In3GaAl2P2As4 (P1)

In3GaAl2P2As4 was built from In2AlPAs2 (Imm2; itself made from InAs by substitution) by replacing 25% of the In by Ga in an ordered pattern.

Method
Structure relaxed by PBEsol in our DFT code. Also run on that structure: the hybrid HSE06@PBE (GPAW). Relaxed separately: the machine-learned potential PET-MAD-S 1.6.

Computing times, on virtual CPUs of a shared Intel Xeon (Granite Rapids) server
Method | k-points | One run
PBEsol (our DFT code) | 4×4×4 | 4.1 min on 1 CPU
HSE06@PBE (GPAW) | 2×2×2 | not given
PET-MAD-S 1.6 | n/a | under 1 s on 1 CPU
One run is the wall time to compute the 12-atom cell from scratch, at fixed geometry with those k-points, plus any analysis of its bands, orbitals and charges, which differs between methods.

The formation energy's elemental references include orthorhombic P.

Structure
Triclinic, P1 (No. 1), with a = 7.094 Å, b = 7.095 Å, c = 7.107 Å, α = 60.1°, β = 80.5°, γ = 70.5°
Al (0.630, 0.127, 0.007), (0.130, 0.631, 0.999)
P (0.488, 0.488, 0.998), (0.991, 0.983, 0.019)
As (0.487, 0.853, 0.316), (0.013, 0.331, 0.316), (0.012, 0.681, 0.665), (0.510, 0.164, 0.686)
Ga (0.121, 0.962, 0.320)
In (0.623, 0.461, 0.321), (0.122, 0.282, 0.681), (0.622, 0.784, 0.673)

Stability
At 0 K, PET-MAD-S 1.6 finds no imaginary vibration at the zone centre. Its PBEsol energy of mixing from In2AlPAs2 and Ga2AlPAs2 in the Cm structure is +5 meV/atom.

Properties
Property | PBEsol | HSE06@PBE | PET-MAD-S 1.6
Band gap (eV) | 0.66 | 1.46 | n/a
Formation energy (eV/atom) | −0.306 | n/a | −0.471
Volume per atom (Å³) | 24.37 | n/a | 24.60
Bulk modulus (GPa) | n/a | n/a | 64

In PBEsol the gap is direct in this ordered cell; the valence edge is mainly As p. The tight-binding model GFN1-xTB has no result, as it failed a test of convergence.